Ir2CdGa (P4/mmm)

Ir2CdGa was derived from Ir2ZnGa (P4/mmm) by replacing Zn by Cd.

How was it computed?
r2SCAN: meta-GGA DFT (our DFT code), gave the structure
HSE06: hybrid DFT (our DFT code), relaxed for itself
PBEsol: plane-wave DFT (our DFT code), relaxed for itself
MACE-MPA-0: machine-learned potential, relaxed for itself

Computing times, on virtual CPUs of a shared AMD EPYC server
Method | k-points | One run
r2SCAN (our DFT code) | 14×14×7 | 46 s on 1 CPU
r2SCAN (VASP) | 14×14×7 | not given
PBEsol (our DFT code) | 14×14×7 | 25 s on 1 CPU
r2SCAN+SOC (VASP) | 14×14×7 | not given
mBEEF (VASP) | 14×14×7 | not given
r2SCAN (our DFT code, second run) | 14×14×7 | 62 s on 2 CPUs
HSE06 (our DFT code) | 11×11×6 | 38 s on 4 CPUs
MACE-MPA-0 | n/a | under 1 s on 1 CPU
One run is the wall time to compute the 4-atom cell from scratch, at fixed geometry with those k-points, plus any analysis of its bands, orbitals and charges, which differs between methods.

HSE06 tends to make a metal's bands too wide and its moments too large, so a GGA is often nearer to measurement. The density of states is a broadened average over interpolated bands, and can be 20% or more from the value at the Fermi level itself.

Where are the atoms?
Tetragonal, P4/mmm (No. 123), with a = 3.039 Å, c = 6.563 Å
Cd 1c (1/2, 1/2, 0)
Ga 1d (1/2, 1/2, 1/2)
Ir 2g (0, 0, 0.281)

What does the calculation predict?
Formation energy (eV/atom): r2SCAN gives −0.178, HSE06 gives −0.274, PBEsol gives −0.125, MACE-MPA-0 gives −0.136
Volume per atom (Å³): r2SCAN gives 15.16, HSE06 gives 15.10, PBEsol gives 14.96, MACE-MPA-0 gives 15.65
Bulk modulus (GPa): HSE06 gives 205, PBEsol gives 209, MACE-MPA-0 gives 167
Density of states at E_F (states/eV per atom): r2SCAN gives 0.28, HSE06 gives 0.21, PBEsol gives 0.32
Shear modulus (GPa): HSE06 gives 91, PBEsol gives 74, MACE-MPA-0 gives 63
Debye temperature from elasticity (K): HSE06 gives 325, PBEsol gives 295, MACE-MPA-0 gives 274
Highest phonon at Γ (cm⁻¹): r2SCAN gives 227, HSE06 gives 227, PBEsol gives 226, MACE-MPA-0 gives 181

It has no band gap in r2SCAN, and the states at the Fermi level are mainly Ir d. It has none in HSE06 either.

What is known of its stability?
At 0 K, r2SCAN finds no imaginary vibration at the zone centre.